Relaxed structures: Ti5In3

One point defect at a time was put into Ti5In3: In vacancy (next to 4 In and 8 Ti); In vacancy (next to 2 In and 10 Ti); In interstitial. The perfect cell has 32 atoms. Its lattice was held, and the atoms relaxed.

A neutral In vacancy (next to 4 In and 8 Ti) in Ti5In3 (Cmmm), 32-atom cell, relaxed in r2SCAN:
{"group": "Immm", "cell": {"a": 8.422, "b": 8.51, "c": 16.588}, "sites": [["In", "2d", 0, 0.5, 0], ["In", "4j", 0, 0.5, 0.2506], ["In", "8m", 0.2458, 0.5, 0.3789], ["In", "8m", 0.2468, 0, 0.3749], ["Ti", "2a", 0, 0, 0], ["Ti", "2c", 0, 0, 0.5], ["Ti", "4i", 0, 0, 0.2497], ["Ti", "8k", 0.25, 0.25, 0.25], ["Ti", "8l", 0, 0.2328, 0.1253], ["Ti", "8l", 0, 0.2371, 0.3749], ["Ti", "8n", 0.2472, 0.2503, 0]]}

A neutral In vacancy (next to 4 In and 8 Ti) in Ti5In3 (Cmmm), 32-atom cell, relaxed in PBEsol:
{"group": "Immm", "cell": {"a": 8.352, "b": 8.408, "c": 16.44}, "sites": [["In", "2d", 0, 0.5, 0], ["In", "4j", 0, 0.5, 0.2503], ["In", "8m", 0.2444, 0.5, 0.3792], ["In", "8m", 0.2473, 0, 0.3748], ["Ti", "2a", 0, 0, 0], ["Ti", "2c", 0, 0, 0.5], ["Ti", "4i", 0, 0, 0.2495], ["Ti", "8k", 0.25, 0.25, 0.25], ["Ti", "8l", 0, 0.2327, 0.125], ["Ti", "8l", 0, 0.2366, 0.3747], ["Ti", "8n", 0.2493, 0.2503, 0]]}

A neutral In vacancy (next to 2 In and 10 Ti) in Ti5In3 (Cmmm), 32-atom cell, relaxed in r2SCAN:
{"group": "Imm2", "cell": {"a": 8.51, "b": 16.588, "c": 8.422}, "sites": [["In", "2a", 0, 0, 0.2423], ["In", "2a", 0, 0, 0.7529], ["In", "2b", 0, 0.5, 0.7539], ["In", "4d", 0, 0.1251, 0.499], ["In", "4d", 0, 0.2494, 0.2488], ["In", "4d", 0, 0.2564, 0.7533], ["In", "4d", 0, 0.3801, 0.4836], ["Ti", "4c", 0.2359, 0.5, 0.9969], ["Ti", "4c", 0.24, 0, 0.9976], ["Ti", "4d", 0, 0.1262, 0.9966], ["Ti", "4d", 0, 0.3825, 0.0223], ["Ti", "8e", 0.2343, 0.253, 0.0025], ["Ti", "8e", 0.2405, 0.1282, 0.7527], ["Ti", "8e", 0.2488, 0.124, 0.2466]]}

A neutral In vacancy (next to 2 In and 10 Ti) in Ti5In3 (Cmmm), 32-atom cell, relaxed in PBEsol:
{"group": "Imm2", "cell": {"a": 8.408, "b": 16.44, "c": 8.352}, "sites": [["In", "2a", 0, 0, 0.2481], ["In", "2a", 0, 0, 0.7571], ["In", "2b", 0, 0.5, 0.246], ["In", "4d", 0, 0.125, 0.5013], ["In", "4d", 0, 0.249, 0.751], ["In", "4d", 0, 0.2569, 0.2469], ["In", "4d", 0, 0.3808, 0.5176], ["Ti", "4c", 0.2355, 0.5, 0.0015], ["Ti", "4c", 0.2392, 0, 0.0032], ["Ti", "4d", 0, 0.1261, 0.0045], ["Ti", "4d", 0, 0.3831, 0.9756], ["Ti", "8e", 0.2347, 0.253, 0.9975], ["Ti", "8e", 0.2401, 0.1283, 0.247], ["Ti", "8e", 0.2492, 0.1236, 0.7539]]}

A neutral In interstitial in Ti5In3 (Cmmm), 32-atom cell, relaxed in r2SCAN:
{"group": "Imm2", "cell": {"a": 8.422, "b": 16.588, "c": 8.51}, "sites": [["In", "2a", 0, 0, 0.4738], ["In", "2a", 0, 0, 0.8058], ["In", "2b", 0, 0.5, 0.5035], ["In", "4d", 0, 0.2597, 0.4936], ["In", "8e", 0.2344, 0.1212, 0.9947], ["In", "8e", 0.246, 0.373, 0.9983], ["Ti", "2a", 0, 0, 0.1073], ["Ti", "2b", 0, 0.5, 0.9889], ["Ti", "4c", 0.1981, 0.5, 0.2303], ["Ti", "4c", 0.2286, 0.5, 0.7582], ["Ti", "4d", 0, 0.1346, 0.2527], ["Ti", "4d", 0, 0.1525, 0.7425], ["Ti", "4d", 0, 0.2512, 0.9982], ["Ti", "4d", 0, 0.3682, 0.7613], ["Ti", "4d", 0, 0.3697, 0.2306], ["Ti", "8e", 0.2431, 0.248, 0.2448]]}

A neutral In interstitial in Ti5In3 (Cmmm), 32-atom cell, relaxed in PBEsol:
{"group": "Imm2", "cell": {"a": 8.352, "b": 16.44, "c": 8.408}, "sites": [["In", "2a", 0, 0, 0.1846], ["In", "2a", 0, 0, 0.5217], ["In", "2b", 0, 0.5, 0.4981], ["In", "4d", 0, 0.2604, 0.5075], ["In", "8e", 0.2336, 0.1206, 0.0059], ["In", "8e", 0.247, 0.3726, 0.0029], ["Ti", "2a", 0, 0, 0.8788], ["Ti", "2b", 0, 0.5, 0.0124], ["Ti", "4c", 0.1989, 0.5, 0.7734], ["Ti", "4c", 0.2256, 0.5, 0.2394], ["Ti", "4d", 0, 0.1353, 0.7478], ["Ti", "4d", 0, 0.1529, 0.2584], ["Ti", "4d", 0, 0.2519, 0.003], ["Ti", "4d", 0, 0.3675, 0.2394], ["Ti", "4d", 0, 0.3698, 0.7705], ["Ti", "8e", 0.2429, 0.2483, 0.7563]]}
